Computed properties of CaTiIrGa (F-43m)

This crystal was built from MgTiIrGa (F-43m) by replacing Mg by Ca.

The geometry is from HSE06 (our DFT code, 420 eV cutoff) under symmetry constraints. Single-point runs followed with RPA@r2SCAN (VASP). Values from r2SCAN (our DFT code) follow a separate relaxation.

Computing times, on virtual CPUs of a shared AMD EPYC server
Method | k-points | One run
HSE06 (our DFT code) | 9×9×9 | 36 s on 4 CPUs
r2SCAN (our DFT code) | 9×9×9 | 20 s on 1 CPU
SCAN (GPAW) | 9×9×9 | not given
r2SCAN0 (our DFT code) | 5×5×5 | 47 s on 1 CPU
RPA@r2SCAN (VASP) | n/a | not given
PBEsol+DMFT (w2dynamics) | 16×16×16 | not given
One run is the wall time to compute the 4-atom cell from scratch, at fixed geometry with those k-points, plus any analysis of its bands, orbitals and charges, which differs between methods. The RPA's time for a cell covers about twenty starts of its program, on the primitive cell and several k-meshes, which count as one run. DMFT's k-points and times are for primitive cells, which can have fewer atoms, and one run covers its bands and all the iterations of its loop.

Spin-orbit coupling is left out of the properties listed below, though the crystal holds Ir. The RPA's numerical error is about 5 meV per atom in a crystal with a clear gap and 15 in one without, or at times three times that, so it doesn't resolve smaller differences.

Band gap (eV): HSE06 gives 1.27, r2SCAN gives 0.86
Formation energy (eV/atom): HSE06 gives −0.488, r2SCAN gives −0.493, RPA@r2SCAN gives −0.391
Volume per atom (Å³): HSE06 gives 16.50, r2SCAN gives 16.57
Harmonic-mean electron mass (m_e): HSE06 gives 0.922, r2SCAN gives 0.963
Harmonic-mean hole mass (m_e): HSE06 gives 0.85

In HSE06 the gap is indirect. r2SCAN0 typically makes a semiconductor's gap 0.7 eV too wide. The hybrid r2SCAN0 in our DFT code disagrees on the band gap, giving 2.07 eV. Dynamical mean-field theory (PBEsol+DMFT in w2dynamics; U = 3.7 eV and J = 0.57 eV on Ti d) describes the paramagnet at 600 K. Such results depend on U and J, and a gap is typically 0.6 eV off. The paramagnet is an insulator, whose states are 48% Ti d just below the gap and 69% just above. It has a gap of about 0.7 eV and no large unscreened d moment.

At 0 K, the machine-learned potential PET-OMAD-S finds no imaginary vibration in a supercell of 32 atoms.

The crystal is cubic (F-43m). Its primitive cell in JSON:
{"lattice_angstrom": [[0.0, 3.2076, 3.2076], [3.2076, 0.0, 3.2076], [3.2076, 3.2076, 0.0]], "species": ["Ca", "Ti", "Ga", "Ir"], "fractional": [[0.0, 0.0, 0.0], [0.75, 0.75, 0.75], [0.25, 0.25, 0.25], [0.5, 0.5, 0.5]]}